Relaxed structures: SnSi4C3Ge2

One point defect at a time was put into SnSi4C3Ge2: Si-on-C antisite (next to 3 Si and 1 Sn); C-on-Ge antisite (site 1 of 2); Si-on-Ge antisite (site 2 of 2). The perfect cell has 30 atoms. Its lattice was held, and the atoms relaxed.

SnSi4C3Ge2 (P3m1), relaxed in PBEsol (VASP):
{"group": "P3m1", "cell": {"a": 3.461, "c": 14.728}, "sites": [["C", "1a", 0, 0, 0.3507], ["C", "1c", "2/3", "1/3", 0.147], ["C", "1c", "2/3", "1/3", 0.7499], ["Ge", "1b", "1/3", "2/3", 0.5455], ["Ge", "1b", "1/3", "2/3", 0.946], ["Si", "1b", "1/3", "2/3", 0.3844], ["Si", "1b", "1/3", "2/3", 0.785], ["Si", "1c", "2/3", "1/3", 0.0207], ["Si", "1c", "2/3", "1/3", 0.6204], ["Sn", "1a", 0, 0, 0.2003]]}

A neutral Si-on-C antisite (next to 3 Si and 1 Sn) in SnSi4C3Ge2 (P3m1), 30-atom cell, relaxed in r2SCAN (VASP):
{"group": "P31m", "cell": {"a": 6.034, "c": 14.691}, "sites": [["C", "2b", "1/3", "2/3", 0.6491], ["C", "3c", 0, 0.3304, 0.2498], ["C", "3c", 0, 0.3392, 0.8575], ["Ge", "3c", 0, 0.6603, 0.4495], ["Ge", "3c", 0, 0.6699, 0.0542], ["Si", "1a", 0, 0, 0.6439], ["Si", "3c", 0, 0.3299, 0.3792], ["Si", "3c", 0, 0.3381, 0.984], ["Si", "3c", 0, 0.62, 0.609], ["Si", "3c", 0, 0.6689, 0.2138], ["Sn", "1a", 0, 0, 0.8127], ["Sn", "2b", "1/3", "2/3", 0.8021]]}

A neutral Si-on-C antisite (next to 3 Si and 1 Sn) in SnSi4C3Ge2 (P3m1), 30-atom cell, relaxed in PBEsol (VASP):
{"group": "P31m", "cell": {"a": 5.995, "c": 14.728}, "sites": [["C", "2b", "1/3", "2/3", 0.6498], ["C", "3c", 0, 0.3309, 0.249], ["C", "3c", 0, 0.3393, 0.8567], ["Ge", "3c", 0, 0.6591, 0.4513], ["Ge", "3c", 0, 0.6712, 0.0558], ["Si", "1a", 0, 0, 0.6423], ["Si", "3c", 0, 0.3282, 0.3776], ["Si", "3c", 0, 0.3392, 0.9824], ["Si", "3c", 0, 0.6171, 0.6104], ["Si", "3c", 0, 0.6689, 0.2151], ["Sn", "1a", 0, 0, 0.8111], ["Sn", "2b", "1/3", "2/3", 0.8011]]}

A neutral C-on-Ge antisite (site 1 of 2) in SnSi4C3Ge2 (P3m1), 30-atom cell, relaxed in r2SCAN (VASP):
{"group": "P31m", "cell": {"a": 6.034, "c": 14.691}, "sites": [["C", "1a", 0, 0, 0.0445], ["C", "3c", 0, 0.3364, 0.6528], ["C", "3c", 0, 0.6712, 0.2431], ["C", "3c", 0, 0.6758, 0.8632], ["Ge", "1a", 0, 0, 0.453], ["Ge", "2b", "1/3", "2/3", 0.0495], ["Ge", "2b", "1/3", "2/3", 0.4481], ["Si", "1a", 0, 0, 0.1909], ["Si", "1a", 0, 0, 0.6169], ["Si", "2b", "1/3", "2/3", 0.2085], ["Si", "2b", "1/3", "2/3", 0.6144], ["Si", "3c", 0, 0.6724, 0.375], ["Si", "3c", 0, 0.7093, 0.9926], ["Sn", "3c", 0, 0.3384, 0.8078]]}

A neutral C-on-Ge antisite (site 1 of 2) in SnSi4C3Ge2 (P3m1), 30-atom cell, relaxed in PBEsol (VASP):
{"group": "P31m", "cell": {"a": 5.995, "c": 14.728}, "sites": [["C", "1a", 0, 0, 0.0457], ["C", "3c", 0, 0.3362, 0.6532], ["C", "3c", 0, 0.6724, 0.2418], ["C", "3c", 0, 0.6759, 0.8633], ["Ge", "1a", 0, 0, 0.4551], ["Ge", "2b", "1/3", "2/3", 0.0498], ["Ge", "2b", "1/3", "2/3", 0.4493], ["Si", "1a", 0, 0, 0.1894], ["Si", "1a", 0, 0, 0.619], ["Si", "2b", "1/3", "2/3", 0.2085], ["Si", "2b", "1/3", "2/3", 0.6161], ["Si", "3c", 0, 0.6738, 0.373], ["Si", "3c", 0, 0.7103, 0.9923], ["Sn", "3c", 0, 0.3388, 0.8078]]}

A neutral Si-on-Ge antisite (site 2 of 2) in SnSi4C3Ge2 (P3m1), 30-atom cell, relaxed in r2SCAN (VASP):
{"group": "P31m", "cell": {"a": 6.034, "c": 14.691}, "sites": [["C", "3c", 0, 0.3333, 0.6492], ["C", "3c", 0, 0.6665, 0.8536], ["C", "3c", 0, 0.6673, 0.2515], ["Ge", "1a", 0, 0, 0.0526], ["Ge", "2b", "1/3", "2/3", 0.0528], ["Ge", "2b", "1/3", "2/3", 0.4526], ["Si", "1a", 0, 0, 0.2142], ["Si", "1a", 0, 0, 0.4515], ["Si", "1a", 0, 0, 0.6117], ["Si", "2b", "1/3", "2/3", 0.2146], ["Si", "2b", "1/3", "2/3", 0.6133], ["Si", "3c", 0, 0.6665, 0.9808], ["Si", "3c", 0, 0.6712, 0.3823], ["Sn", "3c", 0, 0.3332, 0.8004]]}

A neutral Si-on-Ge antisite (site 2 of 2) in SnSi4C3Ge2 (P3m1), 30-atom cell, relaxed in PBEsol (VASP):
{"group": "P31m", "cell": {"a": 5.995, "c": 14.728}, "sites": [["C", "3c", 0, 0.3331, 0.6489], ["C", "3c", 0, 0.6666, 0.8528], ["C", "3c", 0, 0.6672, 0.2507], ["Ge", "1a", 0, 0, 0.0542], ["Ge", "2b", "1/3", "2/3", 0.0544], ["Ge", "2b", "1/3", "2/3", 0.4544], ["Si", "1a", 0, 0, 0.2155], ["Si", "1a", 0, 0, 0.4534], ["Si", "1a", 0, 0, 0.6133], ["Si", "2b", "1/3", "2/3", 0.2158], ["Si", "2b", "1/3", "2/3", 0.6151], ["Si", "3c", 0, 0.6666, 0.9792], ["Si", "3c", 0, 0.6716, 0.3806], ["Sn", "3c", 0, 0.3333, 0.7993]]}
